Relaxed structures: Pb3S2Br2

In Pb3S2Br2, every S atom was replaced by O or Te. Each began in the structure of Pb3S2Br2, and the atoms and the lattice relaxed within its symmetry.

Pb3S2Br2 (C2/m), relaxed in PBEsol (VASP):
{"group": "C2/m", "cell": {"a": 13.839, "b": 4.176, "c": 7.836, "beta": 100.57}, "sites": [["Br", "4i", 0.1246, 0, 0.3583], ["Pb", "2a", 0, 0, 0], ["Pb", "4i", 0.2365, 0, 0.7709], ["S", "4i", 0.1329, 0.5, 0.916]]}

Pb3S2Br2 (C2/m), relaxed in MS1 (VASP):
{"group": "C2/m", "cell": {"a": 14.035, "b": 4.242, "c": 8.042, "beta": 100.76}, "sites": [["Br", "4i", 0.1259, 0, 0.3526], ["Pb", "2a", 0, 0, 0], ["Pb", "4i", 0.2363, 0, 0.775], ["S", "4i", 0.134, 0.5, 0.9197]]}

Pb3O2Br2 (C2/m), unstable to distortion according to a learned potential, relaxed in r2SCAN (VASP):
{"group": "C2/m", "cell": {"a": 12.141, "b": 3.723, "c": 8.219, "beta": 100.43}, "sites": [["Br", "4i", 0.1163, 0, 0.3518], ["O", "4i", 0.1482, 0.5, 0.9632], ["Pb", "2a", 0, 0, 0], ["Pb", "4i", 0.2198, 0, 0.801]]}

Pb3Te2Br2 (C2/m), relaxed in MS1 (VASP):
{"group": "C2/m", "cell": {"a": 15.143, "b": 4.562, "c": 8.012, "beta": 104.14}, "sites": [["Br", "4i", 0.1375, 0, 0.3486], ["Pb", "2a", 0, 0, 0], ["Pb", "4i", 0.2442, 0, 0.7711], ["Te", "4i", 0.1199, 0.5, 0.8712]]}
